Relaxed structures from a DFT study of Al on Zr's site in Pb2ZrTiO6 (R3m)

They can include metastable forms and reference structures, such as a clean host or a free molecule. Learned potentials proposed many of the starting structures, and made any amorphous part.

A periodic cell (AlO78Pb26Ti13Zr12, charge +1), relaxed in r2SCAN:
130
Lattice="11.4679 -3.3105 4.7477 8.6009 1.6552 -9.4954 2.867 8.2762 9.4954" pbc="T T T"
O 9.865 2.581 -7.621
Ti 8.606 1.654 -6.266
O 7.26 0.617 -5.37
O 10.125 0.997 -5.351
O 8.371 3.29 -5.359
O 12.958 0.745 -5.273
Pb 11.452 3.258 -4.853
Zr 11.466 0.04 -3.857
Zr 17.199 0 -3.895
Zr 8.523 4.915 -3.866
O 18.608 -1.043 -2.884
O 15.568 -0.714 -2.873
O 9.645 -0.25 -2.856
O 9.695 3.49 -2.866
O 12.581 4.281 -2.868
O 12.842 -1.01 -2.837
O 6.435 1.666 -2.846
O 17.29 1.748 -2.832
O 11.743 1.764 -2.842
Pb 14.391 1.553 -2.457
Pb 11.421 6.725 -2.463
Pb 8.592 1.648 -2.141
Ti 11.521 3.26 -1.481
Ti 17.176 3.302 -1.476
Ti 5.725 3.369 -1.487
Ti 14.328 -1.662 -1.447
O 14.219 0.021 -0.563
O 4.422 2.284 -0.604
O 11.224 4.921 -0.591
O 12.943 7.331 -0.581
O 15.855 -2.293 -0.481
O 2.683 -0.018 -0.531
O 8.386 0.087 -0.519
O 10.047 2.279 -0.52
O 15.83 2.367 -0.504
O 7.342 2.592 -0.482
O 12.917 2.612 -0.479
O 18.678 2.572 -0.536
O 17.063 4.954 -0.522
O 10.081 7.59 -0.535
Pb 17.203 -0.001 -0.115
Pb 5.846 0.108 -0.033
Pb 11.296 0.076 -0.025
Pb 8.603 4.834 -0.028
Pb 14.388 4.926 0.018
Zr 14.331 1.607 0.933
Zr 2.885 1.651 0.882
Al 8.547 1.699 0.928
Zr 11.454 6.556 0.861
Zr 17.203 6.658 0.909
O 9.909 0.767 1.799
O 7.096 0.965 1.829
O 8.739 3.314 1.831
O 11.635 8.343 1.847
O 5.859 -1.53 1.914
O 11.506 -1.535 1.926
O 15.774 0.47 1.887
O 4.325 0.712 1.927
O 12.706 0.899 1.906
O 18.373 0.984 1.908
O 20.241 3.32 1.895
O 2.985 3.416 1.881
O 14.501 3.375 1.922
O 18.616 5.547 1.875
O 7.167 5.591 1.916
O 12.939 5.645 1.888
O 9.875 5.864 1.929
O 15.637 5.867 1.922
Pb 8.596 -1.307 2.224
Pb 11.204 3.148 2.236
Pb 14.269 -1.749 2.281
Pb 5.874 3.216 2.272
Pb 17.225 3.435 2.292
Pb 14.286 8.2 2.291
Pb 8.673 8.277 2.26
Ti 5.698 -0.002 3.259
Ti 11.486 -0.001 3.28
Ti 14.288 4.926 3.292
Ti 8.563 4.965 3.266
Ti 20.053 5.011 3.283
O 10.047 -0.857 4.196
O 7.217 -0.672 4.183
O 12.928 -0.695 4.214
O 5.576 1.66 4.221
O 11.3 1.684 4.194
O 7.219 3.991 4.206
O 18.661 4.044 4.198
O 15.808 4.248 4.232
O 4.346 4.277 4.215
O 10.065 4.256 4.211
O 8.446 6.592 4.222
O 14.13 6.633 4.237
O 19.897 6.596 4.227
O 17.056 1.583 4.262
O 12.978 4.039 4.251
Pb 11.442 6.62 4.618
Pb 8.587 1.668 4.707
Pb 5.676 6.638 4.72
Pb 17.188 6.597 4.734
Pb 14.307 1.702 4.752
Zr 5.667 3.295 5.647
Zr 11.446 3.34 5.641
Zr 8.642 8.226 5.621
Zr 17.221 3.314 5.657
O 12.87 2.308 6.649
O 15.582 2.593 6.644
O 5.888 5.093 6.608
O 11.733 5.155 6.62
O 9.981 7.132 6.639
O 4.284 7.319 6.63
O 7.132 2.358 6.686
O 9.867 2.58 6.661
O 17.344 5.061 6.68
O 7.013 7.624 6.664
Pb 11.488 0.006 7.037
Pb 8.479 4.897 7.033
Pb 14.373 4.888 7.04
Ti 14.343 1.624 8.025
Ti 5.726 6.612 8.028
Ti 11.392 6.587 7.991
O 14.181 3.308 8.945
O 7.196 5.866 8.947
O 12.957 6.001 8.91
O 12.978 0.649 8.986
O 10.124 5.705 8.986
O 15.857 5.68 8.987
Pb 2.88 8.22 9.445
Pb 11.451 3.243 9.491
Zr 14.269 5.007 10.375
O 12.734 4.156 11.374

A periodic cell (AlO78Pb26Ti13Zr12, charge +1), relaxed in r2SCAN:
130
Lattice="11.4679 -3.3105 4.7477 8.6009 1.6552 -9.4954 2.867 8.2762 9.4954" pbc="T T T"
O 9.934 2.412 -7.624
Ti 8.665 1.694 -6.24
O 10.021 0.825 -5.289
O 12.9 0.847 -5.328
O 15.736 0.795 -5.324
O 7.155 0.896 -5.308
O 8.623 3.347 -5.337
Pb 11.583 3.356 -4.803
Zr 11.547 0.03 -3.882
Zr 17.226 0.101 -3.907
Zr 8.622 4.987 -3.867
O 13.028 -0.885 -2.87
O 15.75 -0.903 -2.877
O 18.686 -0.898 -2.902
O 5.66 1.771 -2.853
O 11.527 1.768 -2.869
O 10.15 4.108 -2.897
O 12.855 4.118 -2.906
O 17.181 1.774 -2.818
O 7.125 4.052 -2.849
Pb 8.731 1.73 -2.436
Pb 14.413 1.778 -2.443
Pb 11.489 6.662 -2.438
Ti 14.356 -1.619 -1.487
Ti 5.756 3.294 -1.468
Ti 11.51 3.346 -1.523
Ti 17.226 3.319 -1.507
O 2.917 0.005 -0.557
O 14.32 0.031 -0.559
O 10.083 2.525 -0.65
O 12.947 2.532 -0.571
O 11.479 5.014 -0.594
O 17.258 4.997 -0.574
O 10.068 7.487 -0.555
O 7.204 2.421 -0.535
O 4.323 2.479 -0.534
O 15.775 2.515 -0.513
O 18.651 2.495 -0.55
O 12.894 7.492 -0.549
O 8.694 0.068 -0.406
Pb 11.424 0.14 -0.2
Pb 8.735 4.765 -0.095
Pb 5.621 -0.096 -0.05
Pb 17.233 0.045 -0.023
Pb 14.354 4.925 -0.018
Pb 11.464 9.839 -0.023
Al 8.204 1.48 0.672
Zr 14.329 1.635 0.898
Zr 2.873 1.667 0.896
Zr 11.469 6.596 0.915
Zr 17.216 6.584 0.892
O 11.224 -1.342 1.803
O 7.002 0.725 1.777
O 12.603 0.906 1.82
O 8.62 2.994 1.772
O 7.295 5.486 1.841
O 4.323 0.747 1.906
O 15.845 0.8 1.92
O 9.525 1.764 1.941
O 2.826 3.423 1.893
O 14.333 3.389 1.908
O 20.12 3.428 1.892
O 9.957 5.593 1.859
O 15.708 5.693 1.892
O 13.008 5.752 1.893
O 18.741 5.761 1.901
O 11.417 8.357 1.897
Pb 14.576 -1.807 2.261
Pb 8.578 -1.71 2.283
Pb 5.767 3.33 2.311
Pb 11.541 3.301 2.271
Pb 17.17 3.294 2.338
Pb 14.431 8.301 2.304
Pb 8.669 8.583 2.252
Ti 5.779 0.037 3.209
Ti 11.59 -0.032 3.298
Ti 14.363 4.97 3.275
Ti 20.084 4.953 3.267
Ti 8.639 5.067 3.295
O 9.97 -0.679 4.109
O 12.886 -0.861 4.194
O 17.225 1.634 4.186
O 5.731 1.659 4.184
O 11.462 1.653 4.187
O 7.212 4.093 4.157
O 9.999 4.053 4.156
O 15.791 4.096 4.209
O 18.661 4.138 4.21
O 4.31 4.151 4.173
O 12.923 4.174 4.219
O 8.638 6.602 4.248
O 14.346 6.623 4.2
O 20.092 6.636 4.179
Pb 8.734 1.743 4.557
Pb 14.419 1.729 4.749
Pb 17.27 6.626 4.729
Pb 5.689 6.727 4.734
Pb 11.594 6.682 4.755
Zr 11.492 3.346 5.621
Zr 5.805 3.356 5.619
Zr 8.675 8.299 5.617
Zr 17.31 3.289 5.657
O 15.729 2.421 6.626
O 9.974 2.458 6.645
O 13.019 2.497 6.637
O 5.71 5.139 6.6
O 11.424 5.112 6.63
O 4.371 7.517 6.643
O 7.066 7.508 6.618
O 7.238 2.483 6.708
O 17.246 5.02 6.67
O 10.168 7.496 6.697
O 12.853 7.461 6.661
Pb 11.53 0.082 7.078
Pb 8.697 4.928 7.078
Pb 14.378 4.975 7.065
Ti 14.369 1.698 8.015
Ti 5.74 6.601 8.009
Ti 11.475 6.692 8.038
O 12.899 0.896 8.93
O 7.171 5.795 8.919
O 12.912 5.816 8.895
O 14.383 3.363 8.953
O 15.776 5.848 8.951
O 18.648 5.84 8.954
O 10.058 5.851 8.961
Pb 11.523 3.325 9.472
Zr 14.322 5.09 10.39
O 12.828 4.155 11.371
O 8.508 6.684 11.375

A periodic cell (AlO36Pb12Ti6Zr5, charge +1), relaxed in r2SCAN:
60
Lattice="5.7339 -6.621 -4.7477 -2.867 8.2762 -4.7477 5.7339 6.621 4.7477" pbc="T T T"
O 4.259 2.433 -7.584
Ti 2.94 1.684 -6.23
O 5.762 -1.668 -5.29
O 4.235 0.792 -5.261
O 4.224 5.838 -5.263
O 2.827 3.328 -5.242
O 7.07 5.741 -5.238
O 1.345 5.779 -5.197
Pb 5.899 3.196 -4.94
Pb 0.239 3.288 -4.805
Pb -2.772 8.181 -4.812
Pb 2.884 -1.658 -4.742
Zr 5.716 0.004 -3.884
Zr 8.694 4.887 -3.937
Zr 2.955 4.977 -3.792
O 7.262 -0.795 -2.863
O 5.757 1.774 -2.88
O 7.082 4.087 -2.878
O 8.503 6.653 -2.858
O 2.659 6.839 -2.867
O 4.096 9.082 -2.855
O 4.244 -0.863 -2.753
O 1.356 4.12 -2.824
O 7.213 9.015 -2.817
O 4.313 4.097 -2.624
Pb 0.079 6.482 -2.482
Pb 6.071 6.623 -2.515
Pb 5.805 -3.299 -2.409
Pb 8.579 1.469 -2.419
Pb 2.791 1.579 -2.384
Ti 5.864 3.378 -1.592
Ti 8.629 -1.762 -1.518
Ti -0.042 3.256 -1.48
Ti 3.017 8.17 -1.452
Ti 2.894 -1.592 -1.407
O 2.693 9.928 -0.667
O 1.326 7.602 -0.643
O 2.696 0.049 -0.453
O 8.549 -0.043 -0.546
O 7.103 2.399 -0.536
O 1.419 2.461 -0.455
O 10.011 2.474 -0.519
O 4.23 2.568 -0.466
O 5.927 4.962 -0.527
O 7.16 7.505 -0.537
O 4.249 12.46 -0.521
O 4.256 7.418 -0.437
Pb 5.882 -0.039 -0.198
Pb 2.82 4.779 -0.017
Al 2.477 1.723 0.843
O 4.343 1.701 0.761
Zr 8.622 1.635 0.9
Zr 5.755 6.574 0.891
O 2.578 3.314 1.878
O 8.513 3.39 1.913
O 4.241 5.641 1.915
O 7.3 5.799 1.915
O 5.819 8.344 1.941
O 4.4 10.679 1.917
Pb 5.887 3.274 2.19

A periodic cell (AlO78Pb26Ti13Zr12, charge +1), relaxed in r2SCAN:
130
Lattice="11.4679 -3.3105 4.7477 8.6009 1.6552 -9.4954 2.867 8.2762 9.4954" pbc="T T T"
O 10.089 2.324 -7.615
Ti 8.609 1.606 -6.252
O 10.068 0.768 -5.336
O 15.776 0.809 -5.306
O 7.175 0.896 -5.291
O 12.92 0.904 -5.302
O 8.753 3.279 -5.314
Pb 11.388 3.193 -4.811
Zr 11.476 -0.047 -3.873
Zr 17.295 -0.043 -3.915
Zr 8.62 4.914 -3.822
O 13.048 -0.814 -2.866
O 15.735 -0.838 -2.88
O 18.849 -0.783 -2.875
O 5.66 1.677 -2.859
O 17.134 1.734 -2.893
O 12.883 3.979 -2.877
O 11.358 1.699 -2.844
O 7.123 3.952 -2.846
O 10.128 4.053 -2.778
Pb 14.509 1.503 -2.497
Pb 11.477 6.757 -2.47
Pb 8.62 1.554 -2.379
Ti 11.646 3.369 -1.595
Ti 14.344 -1.703 -1.511
Ti 17.24 3.245 -1.5
Ti 5.763 3.324 -1.487
O 8.57 -0.098 -0.649
O 2.932 -0.011 -0.582
O 14.378 -0.03 -0.553
O 18.626 2.364 -0.558
O 4.305 2.499 -0.577
O 15.741 2.487 -0.559
O 17.278 4.907 -0.566
O 11.617 4.959 -0.578
O 10.025 7.404 -0.557
O 12.87 7.553 -0.563
O 7.158 2.365 -0.479
O 12.813 2.367 -0.533
O 9.939 2.599 -0.496
Pb 11.592 0.019 -0.23
Pb 5.982 0.004 -0.063
Pb 14.444 4.926 -0.056
Pb 17.24 -0.092 -0.027
Pb 8.609 5.003 -0.047
O 10.048 1.708 0.709
Zr 2.984 1.6 0.885
Zr 14.362 1.605 0.882
Al 8.237 1.936 0.91
Zr 11.5 6.573 0.854
O 11.261 -1.412 1.808
O 7.368 0.713 1.837
O 12.713 0.781 1.83
O 10.011 5.643 1.847
O 4.562 0.838 1.867
O 15.88 0.781 1.918
O 2.873 3.366 1.899
O 8.337 3.439 1.856
O 14.251 3.378 1.857
O 20.047 3.364 1.888
O 15.792 5.602 1.865
O 18.761 5.726 1.852
O 13.089 5.828 1.874
O 7.328 5.913 1.864
O 11.466 8.352 1.877
Pb 8.527 -1.519 2.229
Pb 11.592 3.279 2.192
Pb 14.603 -1.834 2.258
Pb 5.712 3.352 2.32
Pb 17.24 3.42 2.266
Pb 8.562 8.152 2.267
Pb 14.29 8.226 2.293
Ti 8.607 4.893 3.214
Ti 14.356 4.947 3.244
Ti 20.091 4.985 3.238
Ti 11.635 -0.106 3.278
Ti 5.744 0.007 3.26
O 11.426 1.645 4.034
O 9.971 -0.675 4.073
O 18.614 4.178 4.149
O 8.699 6.618 4.13
O 17.286 1.599 4.231
O 5.859 1.674 4.164
O 15.76 4.037 4.155
O 4.284 4.108 4.214
O 9.991 4.091 4.17
O 12.912 4.171 4.18
O 7.117 4.255 4.205
O 14.458 6.602 4.162
O 20.107 6.613 4.182
O 12.896 -0.889 4.257
Pb 8.611 1.563 4.655
Pb 14.44 1.632 4.738
Pb 11.459 6.489 4.676
Pb 5.681 6.581 4.709
Pb 17.259 6.668 4.698
Zr 11.479 3.205 5.556
Zr 5.791 3.298 5.618
Zr 17.212 3.332 5.606
Zr 8.643 8.189 5.58
O 9.988 2.358 6.628
O 13.03 2.428 6.6
O 15.739 2.387 6.634
O 7.299 2.486 6.648
O 11.404 4.972 6.556
O 5.646 5.06 6.638
O 17.208 5.097 6.598
O 12.869 7.268 6.599
O 7.072 7.392 6.608
O 10.156 7.35 6.575
O 4.366 7.462 6.623
Pb 8.73 4.802 7.014
Pb 14.27 4.872 7.046
Pb 11.536 -0.086 7.092
Ti 14.341 1.619 8.028
Ti 5.795 6.572 7.995
Ti 11.485 6.58 7.964
O 14.385 3.294 8.938
O 10.021 5.746 8.893
O 12.882 5.663 8.886
O 18.64 5.743 8.905
O 15.756 5.822 8.924
O 12.9 0.827 8.96
O 7.127 5.696 8.954
Pb 11.501 3.277 9.45
Pb 3.015 8.166 9.455
Zr 8.638 4.973 10.355
Zr 14.321 5.029 10.378
O 12.879 4.007 11.371
O 8.671 6.71 11.386

A periodic cell (AlO36Pb12Ti6Zr5, charge +1), relaxed in HSE06:
60
Lattice="5.7339 -6.621 -4.7477 -2.867 8.2762 -4.7477 5.7339 6.621 4.7477" pbc="T T T"
O 4.15 2.277 -7.695
Ti 2.912 1.708 -6.231
O 7.057 5.635 -5.419
O 5.833 -1.717 -5.289
O 4.295 0.815 -5.304
O 2.88 3.322 -5.307
O 1.436 5.822 -5.261
O 4.271 5.832 -5.275
Pb 2.996 -1.622 -4.763
Pb 0.165 3.203 -4.744
Pb 5.721 3.293 -4.708
Zr 5.822 0.042 -3.832
Zr 2.903 4.992 -3.799
O 7.192 3.961 -2.998
O 1.217 9.145 -3.015
O 4.086 9.099 -2.954
O 7.396 -0.913 -2.907
O 1.687 -0.754 -2.89
O 1.399 4.007 -2.872
O 8.408 6.618 -2.893
O 7.184 9.053 -2.862
O 4.387 -0.904 -2.832
O 4.424 4.125 -2.763
O 2.74 6.755 -2.804
O 5.745 1.72 -2.737
Pb 1.946 11.211 -2.587
Pb 2.688 1.496 -2.455
Pb 8.683 1.881 -2.463
Pb 6.017 6.667 -2.501
Pb 0.061 6.867 -2.455
Pb 5.631 -3.243 -2.42
Ti 2.848 -1.689 -1.454
Ti 0.039 3.314 -1.459
Ti 5.878 3.388 -1.49
Ti 2.974 8.166 -1.512
Ti 8.463 -1.578 -1.434
O 2.788 10.084 -0.896
O 6.062 5.078 -0.706
O 8.694 -0.045 -0.554
O 7.393 2.586 -0.646
O 1.42 7.6 -0.557
O 2.917 0.118 -0.525
O 1.519 2.401 -0.524
O 10.145 2.45 -0.536
O 4.271 7.496 -0.483
O 7.175 7.545 -0.548
O 4.377 12.555 -0.454
Pb 5.427 0.151 -0.087
O 4.757 2.75 -0.099
Pb 2.804 4.635 -0.059
Pb 11.353 0.05 -0.042
Al 2.526 1.468 0.825
Zr 2.956 11.588 0.753
Zr 8.513 1.699 0.926
Zr 5.789 6.493 0.861
O 2.7 3.103 1.743
O 4.48 5.176 1.762
O 8.657 3.435 1.934
O 5.813 8.24 1.893
O 4.347 10.574 1.852

A periodic cell (AlO36Pb12Ti6Zr5, net moment 1 μB), relaxed in HSE06:
60
Lattice="5.7339 -6.621 -4.7477 -2.867 8.2762 -4.7477 5.7339 6.621 4.7477" pbc="T T T"
O 4.245 2.378 -7.717
Ti 2.867 1.678 -6.233
O 4.301 0.833 -5.355
O 7.123 5.684 -5.397
O 5.752 -1.74 -5.255
O 2.851 3.311 -5.317
O 4.321 5.748 -5.331
O 1.476 5.856 -5.308
Pb 5.727 -6.502 -4.759
Pb 2.979 -1.611 -4.715
Pb 0.083 3.223 -4.701
Pb 5.71 3.352 -4.721
Zr 5.828 0.018 -3.887
Zr 8.659 4.991 -3.936
Zr 2.869 4.997 -3.844
O 1.308 9.128 -3.026
O 7.282 -0.966 -2.868
O 4.28 -0.793 -2.885
O 5.758 1.754 -2.871
O 1.355 4.048 -2.858
O 4.389 4.131 -2.866
O 7.107 4.113 -2.908
O 8.483 6.691 -2.882
O 2.82 6.769 -2.869
O 4.106 9.143 -2.866
O 7.222 9.075 -2.861
Pb 0.009 6.971 -2.515
Pb 2.193 11.169 -2.477
Pb 5.77 -3.284 -2.409
Pb 2.92 1.542 -2.385
Pb 8.736 1.9 -2.435
Pb 5.961 6.529 -2.438
Ti 2.832 -1.698 -1.464
Ti 8.539 -1.531 -1.459
Ti 5.764 3.292 -1.482
Ti 2.98 8.153 -1.484
Ti 0.081 3.323 -1.439
O 10.071 2.443 -0.553
O 4.377 2.504 -0.559
O 7.222 2.518 -0.578
O 5.78 4.979 -0.584
O 1.425 7.476 -0.617
O 7.193 7.462 -0.553
O 2.781 9.934 -0.648
O 8.616 -0.045 -0.496
O 2.908 0.086 -0.519
O 1.475 2.414 -0.503
O 4.296 7.467 -0.513
O 4.405 12.474 -0.443
Pb 5.506 0.078 -0.072
Pb 2.908 4.733 -0.025
Al 2.685 1.544 0.769
Zr 8.543 1.694 0.939
Zr 5.751 6.519 0.94
O 2.9 3.162 1.695
O 8.677 3.451 1.914
O 4.233 5.588 1.872
O 7.329 5.797 1.917
O 5.73 8.303 1.879
O 4.314 10.598 1.88

A periodic cell (AlO36Pb12Ti6Zr5, charge -1), relaxed in HSE06:
60
Lattice="5.7339 -6.621 -4.7477 -2.867 8.2762 -4.7477 5.7339 6.621 4.7477" pbc="T T T"
O 4.241 2.408 -7.703
Ti 2.887 1.677 -6.24
O 4.281 0.838 -5.347
O 2.832 3.304 -5.324
O 4.317 5.731 -5.329
O 7.098 5.71 -5.347
O 1.447 5.862 -5.301
O 5.722 -1.753 -5.24
Pb 5.766 3.394 -4.772
Pb 2.96 -1.622 -4.716
Pb 0.087 3.229 -4.717
Zr 5.809 0.024 -3.89
Zr 8.658 4.985 -3.941
Zr 2.873 4.996 -3.848
O 1.314 9.104 -3.016
O 7.237 -0.968 -2.863
O 4.233 -0.784 -2.887
O 5.733 1.752 -2.868
O 1.343 4.055 -2.859
O 4.382 4.119 -2.87
O 7.095 4.101 -2.906
O 8.487 6.697 -2.878
O 2.786 6.757 -2.873
O 4.145 9.093 -2.855
O 7.211 9.051 -2.873
Pb 5.968 6.585 -2.459
Pb 0.074 7 -2.545
Pb 5.887 -3.297 -2.449
Pb 2.939 1.551 -2.383
Pb 8.717 1.875 -2.442
Ti 2.844 -1.695 -1.469
Ti 8.582 -1.566 -1.451
Ti 0.064 3.324 -1.455
Ti 5.74 3.301 -1.499
Ti 2.968 8.222 -1.461
O 10.057 2.429 -0.563
O 4.325 2.491 -0.561
O 7.184 2.508 -0.58
O 5.757 4.964 -0.582
O 1.413 7.478 -0.605
O 7.167 7.466 -0.563
O 2.794 9.909 -0.598
O 8.603 -0.054 -0.508
O 2.88 0.07 -0.529
O 1.447 2.418 -0.511
O 4.288 7.485 -0.513
O 4.381 12.464 -0.467
Pb 0.037 0.117 -0.02
Pb 5.516 0.078 -0.033
Pb 2.874 4.734 0.003
Al 2.737 1.594 0.796
Zr 8.552 1.683 0.918
Zr 5.739 6.535 0.915
O 2.854 3.206 1.719
O 8.654 3.438 1.894
O 4.207 5.638 1.878
O 7.287 5.781 1.908
O 5.72 8.317 1.873
O 4.304 10.6 1.889
Pb 5.275 3.049 2.158

A periodic cell (AlO36Pb12Ti6Zr5, net moment 1 μB), relaxed in HSE06:
60
Lattice="5.7339 -6.621 -4.7477 -2.867 8.2762 -4.7477 5.7339 6.621 4.7477" pbc="T T T"
O 4.127 2.38 -7.705
Ti 2.918 1.686 -6.245
O 5.745 -1.693 -5.322
O 4.288 0.827 -5.334
O 2.821 3.311 -5.315
O 7.107 5.728 -5.341
O 1.432 5.847 -5.316
O 4.304 5.754 -5.338
Pb 5.8 3.367 -4.841
Pb 2.958 -1.586 -4.718
Pb 0.139 3.26 -4.722
Zr 5.852 -0.003 -3.87
Zr 2.905 5.032 -3.855
Zr 8.654 4.963 -3.927
O 1.205 9.228 -3.006
O 7.281 -1.058 -2.888
O 4.27 -0.806 -2.872
O 5.772 1.73 -2.889
O 1.36 4.094 -2.86
O 4.385 4.14 -2.88
O 7.106 4.078 -2.916
O 8.466 6.67 -2.865
O 2.716 6.817 -2.893
O 7.148 9.025 -2.857
O 4.091 9.121 -2.876
Pb 5.722 -3.265 -2.411
Pb 3 1.603 -2.409
Pb 8.714 1.892 -2.441
Pb 5.986 6.612 -2.447
Pb 0.069 6.701 -2.428
Ti 2.827 -1.656 -1.454
Ti 5.78 3.331 -1.533
Ti 8.574 -1.546 -1.439
Ti 0.075 3.288 -1.446
Ti 2.98 8.215 -1.447
O 4.379 2.501 -0.662
O 7.209 2.509 -0.589
O 5.764 4.974 -0.573
O 1.413 7.466 -0.608
O 7.172 7.459 -0.552
O 2.781 9.91 -0.599
O 8.58 -0.032 -0.515
O 2.848 0.08 -0.513
O 1.459 2.43 -0.483
O 10.075 2.453 -0.542
O 4.282 7.471 -0.506
O 4.348 12.46 -0.496
Pb 11.395 0.043 0
Pb 5.524 0.173 -0.048
Pb 2.985 4.663 -0.024
Al 2.578 1.483 0.776
Zr 8.536 1.706 0.926
Zr 5.758 6.568 0.918
O 2.959 3.018 1.73
O 8.645 3.441 1.912
O 4.236 5.594 1.874
O 7.291 5.767 1.903
O 5.738 8.337 1.894
O 4.324 10.615 1.897
Pb 5.448 3.182 2.237

A periodic cell (AlO36Pb12Ti6Zr5, charge +3), relaxed in HSE06:
60
Lattice="5.7339 -6.621 -4.7477 -2.867 8.2762 -4.7477 5.7339 6.621 4.7477" pbc="T T T"
O 3.072 0.249 -7.96
O 4.288 2.773 -7.729
Ti 2.834 1.671 -6.2
O 4.356 0.964 -5.423
O 2.62 3.281 -5.326
O 7.176 5.813 -5.295
O 1.408 6.006 -5.298
O 4.384 5.622 -5.211
O 5.551 -1.834 -5.085
Pb 5.757 3.334 -4.87
Pb 0.089 3.219 -4.783
Zr 5.732 0.102 -3.875
Zr 8.643 4.896 -3.894
Zr 2.8 4.995 -3.854
O 3.216 -3.18 -2.962
O 0.818 1.598 -2.972
O 1.278 9.054 -3.03
O 6 1.824 -2.873
O 7.273 8.962 -2.933
O 7.124 -0.9 -2.825
O 3.916 -0.148 -2.792
O 3.952 3.587 -2.847
O 1.181 4.288 -2.802
O 6.927 4.329 -2.84
O 2.965 6.701 -2.788
O 4.211 9.172 -2.761
Pb 5.83 6.564 -2.565
Pb 0.073 7.056 -2.625
Pb 5.837 -3.285 -2.466
Pb 8.634 1.415 -2.487
Pb 2.864 1.674 -2.169
Ti 2.716 -1.844 -1.55
Ti 5.812 3.266 -1.511
Ti 0.061 3.47 -1.511
Ti 8.618 -1.685 -1.414
Ti 2.952 8.223 -1.397
O 2.146 -0.106 -0.694
O 7.263 7.222 -0.727
O 10.479 1.924 -0.634
O 4.302 2.188 -0.55
O 5.5 4.908 -0.623
O 1.44 7.406 -0.565
O 4.405 12.073 -0.612
O 8.455 -0.057 -0.492
O 1.711 2.62 -0.533
O 7.233 2.636 -0.51
O 2.668 9.897 -0.511
O 4.316 7.61 -0.39
Pb 8.584 4.946 -0.105
Pb 5.585 0.047 -0.029
Pb 2.851 4.932 -0.023
Pb 0.23 0.35 0.171
Zr 8.559 1.596 0.894
Al 2.908 1.905 0.937
Zr 5.795 6.483 0.864
O 7.135 5.31 1.723
O 3.021 3.458 1.836
O 4.22 5.936 1.973
O 4.273 10.444 2.017
Pb 5.529 3.172 2.245

A periodic cell (AlO36Pb12Ti6Zr5, charge +2, net moment 1 μB), relaxed in HSE06:
60
Lattice="5.7339 -6.621 -4.7477 -2.867 8.2762 -4.7477 5.7339 6.621 4.7477" pbc="T T T"
O 4.185 2.436 -7.58
Ti 2.94 1.677 -6.206
O 5.783 -1.666 -5.295
O 4.257 0.836 -5.261
O 2.822 3.327 -5.254
O 7.059 5.735 -5.251
O 4.195 5.859 -5.291
O 1.341 5.838 -5.203
Pb 5.915 3.18 -4.894
Pb 0.261 3.278 -4.764
Pb 2.847 -1.651 -4.696
Zr 5.671 0.022 -3.855
Zr 8.73 4.893 -3.912
Zr 2.991 4.937 -3.761
O 7.234 -0.826 -2.901
O 5.835 1.769 -2.882
O 7.15 4.091 -2.87
O 8.507 6.653 -2.866
O 2.729 6.806 -2.854
O 4.084 9.091 -2.868
O 1.397 4.108 -2.828
O 7.163 8.99 -2.82
O 4.217 -0.84 -2.742
O 4.425 4.101 -2.728
Pb 0.152 6.472 -2.458
Pb 6.097 6.663 -2.498
Pb 5.76 -3.3 -2.369
Pb 8.526 1.436 -2.423
Pb 2.586 1.55 -2.438
Ti 5.965 3.423 -1.63
Ti 8.66 -1.793 -1.518
Ti -0.097 3.272 -1.464
Ti 2.909 -1.542 -1.355
Ti 3.036 8.174 -1.434
O 1.361 7.589 -0.667
O 7.161 2.435 -0.572
O 4.259 2.566 -0.558
O 2.755 9.927 -0.638
O 8.506 -0.073 -0.549
O 1.409 2.48 -0.484
O 10.035 2.465 -0.513
O 5.913 4.933 -0.507
O 7.178 7.483 -0.526
O 4.244 12.46 -0.541
O 2.678 0.063 -0.408
O 4.28 7.434 -0.45
Pb 6.015 -0.197 -0.185
Pb 2.669 4.809 0.029
Pb 2.888 14.78 -0.009
O 4.259 1.849 0.541
Al 2.345 1.714 0.836
Zr 8.605 1.645 0.899
Zr 5.707 6.546 0.896
O 2.584 3.274 1.872
O 8.485 3.384 1.914
O 4.209 5.642 1.927
O 7.277 5.82 1.928
O 5.845 8.333 1.929
O 4.429 10.681 1.922
Pb 6.01 3.289 2.273

A periodic cell (AlO36Pb12Ti6Zr5, charge +1), relaxed in DD-RSH-CAM:
60
Lattice="5.7339 -6.621 -4.7477 -2.867 8.2762 -4.7477 5.7339 6.621 4.7477" pbc="T T T"
O 4.127 2.281 -7.69
Ti 2.915 1.715 -6.222
O 7.041 5.635 -5.452
O 5.83 -1.729 -5.288
O 4.305 0.83 -5.312
O 2.874 3.317 -5.302
O 1.436 5.832 -5.268
O 4.265 5.831 -5.279
Pb 3.016 -1.615 -4.74
Pb 0.174 3.196 -4.723
Pb 5.716 3.296 -4.675
Zr 5.837 0.048 -3.82
Zr 2.915 4.999 -3.782
O 7.195 3.978 -2.994
O 1.197 9.163 -3.047
O 7.391 -0.929 -2.893
O 1.686 -0.76 -2.886
O 1.396 4.022 -2.871
O 8.413 6.619 -2.924
O 4.084 9.106 -2.948
O 7.187 9.053 -2.872
O 4.379 -0.887 -2.847
O 5.776 1.736 -2.753
O 4.441 4.128 -2.77
O 2.745 6.769 -2.81
Pb 1.896 11.201 -2.583
Pb 6.043 6.661 -2.486
Pb 5.625 -3.241 -2.384
Pb 2.663 1.475 -2.434
Pb 8.698 1.903 -2.437
Pb 0.062 6.881 -2.418
Ti 2.836 -1.704 -1.451
Ti 0.042 3.321 -1.461
Ti 5.893 3.392 -1.473
Ti 2.991 8.16 -1.51
Ti 8.45 -1.568 -1.416
O 2.763 10.08 -0.926
O 6.064 5.077 -0.702
O 10.148 2.452 -0.563
O 7.404 2.59 -0.643
O 7.192 7.529 -0.568
O 1.436 7.584 -0.573
O 8.681 -0.044 -0.546
O 2.892 0.102 -0.53
O 1.501 2.392 -0.533
O 4.282 7.498 -0.492
O 4.377 12.526 -0.472
Pb 5.407 0.153 -0.068
O 4.799 2.769 -0.08
Pb 11.339 0.041 -0.021
Pb 2.791 4.632 -0.043
Zr 2.959 11.583 0.739
Al 2.49 1.449 0.822
Zr 8.511 1.701 0.936
Zr 5.792 6.478 0.86
O 2.704 3.088 1.704
O 4.476 5.167 1.746
O 4.352 10.573 1.836
O 8.665 3.442 1.926
O 5.848 8.244 1.866
